Relaxed structures: TiMoGe4

One point defect at a time was put into TiMoGe4: Ge vacancy (next to 5 Ge, 3 Mo and 2 Ti); Mo vacancy. The perfect cell has 36 atoms. Its lattice was held, and the atoms relaxed.

TiMoGe4 (C2/m), relaxed in r2SCAN:
{"group": "C2/m", "cell": {"a": 8.993, "b": 3.309, "c": 6.721, "beta": 111.82}, "sites": [["Ge", "4i", 0.1616, 0.5, 0.8254], ["Ge", "4i", 0.1624, 0.5, 0.3339], ["Mo", "2c", 0, 0, 0.5], ["Ti", "2a", 0, 0, 0]]}

TiMoGe4 (C2/m), relaxed in PBEsol:
{"group": "C2/m", "cell": {"a": 8.967, "b": 3.286, "c": 6.666, "beta": 111.73}, "sites": [["Ge", "4i", 0.162, 0.5, 0.8267], ["Ge", "4i", 0.1623, 0.5, 0.3332], ["Mo", "2c", 0, 0, 0.5], ["Ti", "2a", 0, 0, 0]]}

A neutral Ge vacancy (next to 5 Ge, 3 Mo and 2 Ti) in TiMoGe4 (C2/m), 36-atom cell, relaxed in r2SCAN:
35
Lattice="2.0121 4.9635 6.2353 2.0121 -4.9635 6.2353 8.9932 0 -0.0195" pbc="T T T"
Ti 8.988 0 -0.011
Ge 2.625 0 1.132
Ge 5.142 0 2.056
Ge 9.655 -1.542 2.229
Ge 9.655 1.542 2.229
Mo 3.32 -1.711 3.053
Mo 7.662 0 3.082
Mo 3.32 1.711 3.053
Ge 5.84 -1.64 4.15
Ge 5.84 1.64 4.15
Ge 1.399 -3.258 4.157
Ge 1.399 3.258 4.157
Ge 3.648 0 5.015
Ge 3.91 -3.33 5.137
Ge 8.463 -1.572 5.067
Ge 8.463 1.572 5.067
Ge 3.91 3.33 5.137
Ti 6.53 -3.268 6.204
Ti 6.458 0 6.215
Ti 6.53 3.268 6.204
Ti 11.016 -1.721 6.261
Ti 11.016 1.721 6.261
Ge 9.135 -3.304 7.328
Ge 4.584 -1.638 7.292
Ge 9.154 0 7.297
Ge 4.584 1.638 7.292
Ge 9.135 3.304 7.328
Ge 7.143 -1.642 8.301
Ge 11.633 0 8.334
Ge 7.143 1.642 8.301
Mo 9.75 -1.644 9.336
Mo 5.26 0 9.347
Mo 9.75 1.644 9.336
Ge 7.902 0 10.379
Ge 10.426 0 11.352

A neutral Ge vacancy (next to 5 Ge, 3 Mo and 2 Ti) in TiMoGe4 (C2/m), 36-atom cell, relaxed in PBEsol:
35
Lattice="2.0177 4.9294 6.192 2.0177 -4.9294 6.192 8.9671 0 -0.003" pbc="T T T"
Ti 8.962 0 0.01
Ge 2.625 0 1.116
Ge 5.129 0 2.048
Ge 9.633 -1.534 2.223
Ge 9.633 1.534 2.223
Mo 3.308 -1.696 3.044
Mo 3.308 1.696 3.044
Mo 7.642 0 3.068
Ge 1.402 -3.246 4.134
Ge 5.831 -1.63 4.134
Ge 5.831 1.63 4.134
Ge 1.402 3.246 4.134
Ge 8.454 -1.557 5.047
Ge 3.659 0 4.998
Ge 8.454 1.557 5.047
Ge 3.907 -3.307 5.118
Ge 3.907 3.307 5.118
Ti 6.521 -3.247 6.17
Ti 10.993 -1.705 6.232
Ti 6.46 0 6.184
Ti 10.993 1.705 6.232
Ti 6.521 3.247 6.17
Ge 4.585 -1.627 7.239
Ge 9.133 0 7.25
Ge 4.585 1.627 7.239
Ge 9.118 -3.278 7.275
Ge 9.118 3.278 7.275
Ge 7.139 -1.633 8.247
Ge 7.139 1.633 8.247
Ge 11.614 0 8.282
Mo 9.74 -1.633 9.282
Mo 5.265 0 9.286
Mo 9.74 1.633 9.282
Ge 7.896 0 10.32
Ge 10.412 0 11.296

A neutral Mo vacancy in TiMoGe4 (C2/m), 36-atom cell, relaxed in r2SCAN:
{"group": "C2/m", "cell": {"a": 13.104, "b": 9.927, "c": 8.993, "beta": 107.76}, "sites": [["Ge", "4i", 0.0823, 0.5, 0.2458], ["Ge", "4i", 0.0856, 0, 0.7427], ["Ge", "4i", 0.1623, 0, 0.5024], ["Ge", "4i", 0.1626, 0.5, 0.0026], ["Ge", "8j", 0.0784, 0.1624, 0.24], ["Ge", "8j", 0.0829, 0.3347, 0.7444], ["Ge", "8j", 0.1614, 0.3311, 0.4964], ["Ge", "8j", 0.162, 0.1643, 0.9996], ["Mo", "2d", 0, 0.5, 0.5], ["Mo", "4g", 0, 0.3358, 0], ["Mo", "4h", 0, 0.1658, 0.5], ["Ti", "4i", 0.247, 0.5, 0.7435], ["Ti", "8j", 0.2493, 0.3324, 0.2488]]}

A neutral Mo vacancy in TiMoGe4 (C2/m), 36-atom cell, relaxed in PBEsol:
{"group": "C2/m", "cell": {"a": 13.025, "b": 9.859, "c": 8.967, "beta": 108.03}, "sites": [["Ge", "4i", 0.0828, 0.5, 0.246], ["Ge", "4i", 0.0867, 0, 0.7421], ["Ge", "4i", 0.1634, 0.5, 0.0026], ["Ge", "4i", 0.1635, 0, 0.502], ["Ge", "8j", 0.0783, 0.1614, 0.2393], ["Ge", "8j", 0.083, 0.3345, 0.7445], ["Ge", "8j", 0.1619, 0.331, 0.4967], ["Ge", "8j", 0.162, 0.1639, 0.9995], ["Mo", "2d", 0, 0.5, 0.5], ["Mo", "4g", 0, 0.3361, 0], ["Mo", "4h", 0, 0.1656, 0.5], ["Ti", "4i", 0.2466, 0.5, 0.7434], ["Ti", "8j", 0.249, 0.3317, 0.2486]]}
